Relaxed structures: WMoC

Films of WMoC with (100) faces were cut to different thicknesses. Each has the bulk's composition, and bare surfaces. The in-plane lattice was held at the bulk's, and all atoms relaxed.

WMoC (I-4m2), relaxed in PBE:
{"group": "I-4m2", "cell": {"a": 4.306, "c": 8.059}, "sites": [["C", "2b", 0, 0, 0.5], ["C", "2d", 0, 0.5, 0.75], ["Mo", "4f", 0, 0.5, 0.0108], ["W", "4e", 0, 0, 0.2439]]}

The (100) surface of WMoC (I-4m2), 4.3 Å film, relaxed in PBE:
12
Lattice="8.0586 0 0 0 4.3057 0 0 0 15.1529" pbc="T T F"
C 5.926 0 6.26
C 0.112 2.153 6.328
Mo 0.036 0 6.608
W 6.054 2.153 6.596
Mo 3.856 0 6.68
W 2.147 2.153 6.763
W 6.176 0 8.39
Mo 4.065 2.153 8.544
Mo 7.885 2.153 8.472
W 2.025 0 8.557
C 4.142 0 8.825
C 1.897 2.153 8.893

The (100) surface of WMoC (I-4m2), 6.5 Å film, relaxed in PBE:
18
Lattice="8.0586 0 0 0 4.3057 0 0 0 17.3057" pbc="T T F"
C 5.944 0 6.345
C 0.097 2.153 6.348
Mo 3.854 0 6.634
Mo 8.042 0 6.595
W 6.077 2.153 6.611
W 2.159 2.153 6.657
W 1.823 0 8.653
C 4.016 0 8.653
W 6.115 0 8.653
C 2.041 2.153 8.653
Mo 4.248 2.153 8.653
Mo 7.984 2.153 8.653
W 2.159 2.153 10.649
Mo 3.854 0 10.672
Mo 8.042 0 10.711
W 6.077 2.153 10.695
C 5.944 0 10.96
C 0.097 2.153 10.958

The (100) surface of WMoC (I-4m2), 8.6 Å film, relaxed in PBE:
24
Lattice="8.0586 0 0 0 4.3057 0 0 0 19.4586" pbc="T T F"
C 5.941 0 6.331
C 0.101 2.153 6.331
Mo 3.87 0 6.639
Mo 8.051 0 6.624
W 6.08 2.153 6.634
W 2.133 2.153 6.689
W 6.122 0 8.62
Mo 7.95 2.153 8.618
W 1.907 0 8.686
C 4.023 0 8.669
C 2.027 2.153 8.698
Mo 4.176 2.153 8.678
Mo 0.146 0 10.78
Mo 3.921 0 10.841
C 6.056 0 10.761
W 2.093 2.153 10.838
W 5.936 2.153 10.773
C 8.052 2.153 10.79
W 2.051 0 12.825
W 6.163 0 12.769
Mo 4.021 2.153 12.834
Mo 7.899 2.153 12.82
C 4.13 0 13.128
C 1.912 2.153 13.128
